Relaxed structures: Cu2ZnSnSe3S

In Cu2ZnSnSe3S, every Cu atom was replaced by Ag or Au. Each began in the structure of Cu2ZnSnSe3S, and the atoms and the lattice relaxed within its symmetry.

Cu2ZnSnSe3S (Cm), relaxed in BEEF-vdW (VASP):
{"group": "Cm", "cell": {"a": 8.077, "b": 8.132, "c": 7.022, "beta": 125.0}, "sites": [["Cu", "4b", 0.4938, 0.235, 0.4891], ["S", "2a", 0.3749, 0, 0.2629], ["Se", "2a", 0.3944, 0.5, 0.2755], ["Se", "4b", 0.3671, 0.2596, 0.7346], ["Sn", "2a", 0.4973, 0, 0.0041], ["Zn", "2a", 0.0115, 0, 0.0102]]}

Cu2ZnSnSe3S (Cm), relaxed in r2SCAN0 (our DFT code):
{"group": "Cm", "cell": {"a": 7.891, "b": 7.952, "c": 6.891, "beta": 124.81}, "sites": [["Cu", "4b", 0.0063, 0.264, 0.5103], ["S", "2a", 0.1248, 0.5, 0.7426], ["Se", "2a", 0.1103, 0, 0.7298], ["Se", "4b", 0.1309, 0.2426, 0.2602], ["Sn", "2a", 0.0022, 0.5, 0.9967], ["Zn", "2a", 0.4883, 0.5, 0.9897]]}

Ag2ZnSnSe3S (Cm), relaxed in r2SCAN (our DFT code):
{"group": "Cm", "cell": {"a": 7.999, "b": 8.117, "c": 7.427, "beta": 122.55}, "sites": [["Ag", "4b", 0.0072, 0.2673, 0.5091], ["S", "2a", 0.1409, 0.5, 0.7747], ["Se", "2a", 0.1208, 0, 0.7543], ["Se", "4b", 0.117, 0.2417, 0.2321], ["Sn", "2a", 0.0006, 0.5, 0.9979], ["Zn", "2a", 0.4895, 0.5, 0.9908]]}

Ag2ZnSnSe3S (Cm), relaxed in PBEsol (our DFT code):
{"group": "Cm", "cell": {"a": 7.985, "b": 8.114, "c": 7.288, "beta": 123.14}, "sites": [["Ag", "4b", 0.4929, 0.2341, 0.49], ["S", "2a", 0.3608, 0, 0.2326], ["Se", "2a", 0.3833, 0.5, 0.2514], ["Se", "4b", 0.3802, 0.2601, 0.7621], ["Sn", "2a", 0.4987, 0, 0.002], ["Zn", "2a", 0.0111, 0, 0.0098]]}

Ag2ZnSnSe3S (Cm), relaxed in BEEF-vdW (VASP):
{"group": "Cm", "cell": {"a": 8.158, "b": 8.292, "c": 7.57, "beta": 122.53}, "sites": [["Ag", "4b", 0.0075, 0.2662, 0.5094], ["S", "2a", 0.1401, 0.5, 0.775], ["Se", "2a", 0.1218, 0, 0.7549], ["Se", "4b", 0.1168, 0.2423, 0.2315], ["Sn", "2a", 0.0012, 0.5, 0.998], ["Zn", "2a", 0.4884, 0.5, 0.9902]]}

Ag2ZnSnSe3S (Cm), relaxed in r2SCAN0 (our DFT code):
{"group": "Cm", "cell": {"a": 7.97, "b": 8.084, "c": 7.436, "beta": 122.38}, "sites": [["Ag", "4b", 0.006, 0.2657, 0.5085], ["S", "2a", 0.1406, 0.5, 0.7771], ["Se", "2a", 0.1254, 0, 0.7584], ["Se", "4b", 0.1152, 0.2438, 0.2291], ["Sn", "2a", 0.0016, 0.5, 0.9978], ["Zn", "2a", 0.4901, 0.5, 0.9913]]}

Ag2ZnSnSe3S (Cm), relaxed in HSE06 (our DFT code):
{"group": "Cm", "cell": {"a": 8.043, "b": 8.16, "c": 7.446, "beta": 122.62}, "sites": [["Ag", "4b", 0.4937, 0.2355, 0.4912], ["S", "2a", 0.3609, 0, 0.2252], ["Se", "2a", 0.375, 0.5, 0.2425], ["Se", "4b", 0.3838, 0.256, 0.7694], ["Sn", "2a", 0.4983, 0, 0.0023], ["Zn", "2a", 0.0107, 0, 0.0088]]}

Au2ZnSnSe3S (Cm), unstable to distortion according to a learned potential, relaxed in PBEsol (our DFT code):
{"group": "Cm", "cell": {"a": 8.023, "b": 8.201, "c": 7.158, "beta": 123.97}, "sites": [["Au", "4b", 0.0488, 0.2669, 0.5236], ["S", "2a", 0.1152, 0.5, 0.756], ["Se", "2a", 0.0864, 0, 0.7369], ["Se", "4b", 0.1306, 0.2392, 0.2374], ["Sn", "2a", 0.4751, 0, 0.9934], ["Zn", "2a", 0.4646, 0.5, 0.9916]]}

Au2ZnSnSe3S (Cm), unstable to distortion according to a learned potential, relaxed in BEEF-vdW (VASP):
{"group": "Cm", "cell": {"a": 8.153, "b": 8.278, "c": 7.431, "beta": 121.25}, "sites": [["Au", "4b", 0.0677, 0.2857, 0.5243], ["S", "2a", 0.117, 0.5, 0.7737], ["Se", "2a", 0.0886, 0, 0.7421], ["Se", "4b", 0.1207, 0.242, 0.225], ["Sn", "2a", 0.4594, 0, 0.9932], ["Zn", "2a", 0.4583, 0.5, 0.9923]]}

Au2ZnSnSe3S (Cm), unstable to distortion according to a learned potential, relaxed in r2SCAN0 (our DFT code):
{"group": "Cm", "cell": {"a": 7.975, "b": 8.124, "c": 7.247, "beta": 122.06}, "sites": [["Au", "4b", 0.4357, 0.2278, 0.4722], ["S", "2a", 0.3868, 0, 0.2335], ["Se", "2a", 0.406, 0.5, 0.2548], ["Se", "4b", 0.3811, 0.2568, 0.7756], ["Sn", "2a", 0.0321, 0.5, 0.0063], ["Zn", "2a", 0.0415, 0, 0.0097]]}

Au2ZnSnSe3S (Cm), unstable to distortion according to a learned potential, relaxed in HSE06 (our DFT code):
{"group": "Cm", "cell": {"a": 8.051, "b": 8.208, "c": 7.258, "beta": 122.37}, "sites": [["Au", "4b", 0.4419, 0.2312, 0.4731], ["S", "2a", 0.3857, 0, 0.2368], ["Se", "2a", 0.4035, 0.5, 0.255], ["Se", "4b", 0.3797, 0.2568, 0.7731], ["Sn", "2a", 0.0279, 0.5, 0.0062], ["Zn", "2a", 0.0396, 0, 0.0096]]}
